Relaxed structures: U3Cu4Ge4

In U3Cu4Ge4, one Ge atom in 12 (6-fold site) was replaced by Ga, As or Pb. All runs used one cell of 33 atoms, in which the atoms and the lattice relaxed.

U3Cu4Ge4 (C2/m), spin-polarized, relaxed in PBEsol:
{"group": "C2/m", "cell": {"a": 7.701, "b": 13.568, "c": 4.29, "beta": 123.85}, "sites": [["Cu", "8j", 0.1906, 0.3293, 0.6905], ["Ge", "4g", 0, 0.2842, 0], ["Ge", "4i", 0.1982, 0, 0.1982], ["U", "2b", 0, 0.5, 0], ["U", "4h", 0, 0.1237, 0.5]]}

U3Cu4Ge4 (started in C2/m), spin-polarized, relaxed in r2SCAN:
{"group": "Immm", "cell": {"a": 4.337, "b": 6.567, "c": 14.009}, "sites": [["Cu", "8l", 0, 0.3114, 0.1663], ["Ge", "4g", 0, 0.1908, 0], ["Ge", "4i", 0, 0, 0.2852], ["U", "2c", 0, 0, 0.5], ["U", "4j", 0, 0.5, 0.3653]]}

Ga substituting for Ge (6-fold site) in U3Cu4Ge4 (C2/m), 1 in 12, spin-polarized, relaxed in PBEsol:
33
Lattice="-4.2919 -6.386 0 2.146 3.193 6.787 -8.5838 6.3859 0" pbc="T T T"
Ge -4.289 -5.117 0.002
U -6.438 -3.193 0.006
Ge -8.587 -1.269 0.002
Ge -4.287 -1.266 0.003
Ge -4.296 1.266 0.003
U -10.73 0 1.677
U -6.443 -0.006 1.686
U -2.141 0.005 1.686
Cu -4.287 -4.412 2.323
Cu -4.292 -1.972 2.315
Cu -8.589 1.974 2.316
Cu -4.291 1.972 2.315
Cu -8.579 4.411 2.316
Cu -4.297 4.412 2.323
Ge -2.146 -3.181 2.928
Ge -6.437 3.181 2.928
Ge -2.146 3.193 2.927
Ga -4.292 0 3.836
Ge -8.585 0.003 3.862
Ge -8.582 6.383 3.862
Cu -6.429 -1.217 4.472
Cu -2.158 -1.209 4.474
Cu -6.426 1.209 4.474
Cu -2.154 1.217 4.472
Cu -6.434 5.165 4.464
Cu -6.442 7.607 4.464
U -8.584 3.193 5.106
U -4.289 3.178 5.106
U -0.002 3.208 5.106
Ge -6.436 4.458 6.784
U -8.581 6.386 6.785
U -4.295 6.386 6.785
Ge -6.44 8.314 6.784

As substituting for Ge (6-fold site) in U3Cu4Ge4 (C2/m), 1 in 12, spin-polarized, relaxed in PBEsol:
33
Lattice="-4.2929 -6.4139 0 2.1465 3.207 6.7723 -8.5844 6.413 0" pbc="T T T"
Ge -4.3 -5.148 0.003
U -2.153 -3.208 0.001
Ge -8.578 -1.267 0.003
Ge -8.584 1.275 0.005
U -6.432 3.207 0.001
Ge -8.586 5.137 0.005
U -10.731 -0.001 1.669
U -6.431 0.006 1.676
U -2.154 -0.007 1.676
Cu -4.296 -4.445 2.318
Cu -4.294 -2.017 2.297
Cu -8.582 1.988 2.316
Cu -4.291 2.016 2.297
Cu -8.587 4.424 2.316
Cu -4.289 4.445 2.318
Ge -10.732 3.199 2.926
Ge -6.437 3.213 2.926
Ge -2.146 3.207 2.916
Ge -8.595 0.007 3.847
Ge -8.574 6.406 3.847
As -4.292 0 3.864
Cu -6.473 -1.23 4.452
Cu -2.112 -1.232 4.459
Cu -6.473 1.231 4.459
Cu -2.112 1.229 4.452
Cu -6.438 5.193 4.464
Cu -6.439 7.634 4.464
U -8.585 3.206 5.108
U -4.295 3.22 5.104
U 0.003 3.194 5.104
U -4.292 0 6.749
Ge -2.153 1.938 6.769
Ge -2.139 4.475 6.769

Pb substituting for Ge (6-fold site) in U3Cu4Ge4 (C2/m), 1 in 12, spin-polarized, relaxed in PBEsol:
33
Lattice="-4.323 -6.4164 0 2.1615 3.2082 6.8322 -8.6485 6.418 0" pbc="T T T"
Ge -4.298 -5.122 0.019
Ge -8.672 -1.293 0.019
U -10.791 3.227 0.006
U -6.505 3.192 0.006
U -6.485 -3.208 0.132
U -6.527 0 1.638
U -2.121 0.001 1.638
U -10.81 0.001 1.682
Cu -4.329 -2.087 2.225
Cu -4.319 2.088 2.225
Cu -8.666 1.994 2.308
Cu -8.63 4.426 2.308
Cu -4.312 -4.484 2.384
Cu -4.335 4.485 2.384
Ge -2.161 -3.185 2.947
Ge -6.487 3.186 2.947
Ge -2.162 3.209 3.006
Ge -8.702 0.045 3.878
Pb -4.324 0.001 3.902
Ge -8.595 6.374 3.878
Cu -6.666 -1.236 4.517
Cu -2.014 -1.242 4.532
Cu -6.634 1.244 4.532
Cu -1.982 1.237 4.517
Cu -6.461 5.185 4.494
Cu -6.512 7.65 4.494
U -8.648 3.21 5.133
U -4.349 3.172 5.156
U 0.024 3.245 5.156
Ge -2.157 1.943 6.812
Ge -6.505 4.474 6.814
Ge -2.168 4.474 6.812
Ge -6.468 8.362 6.814
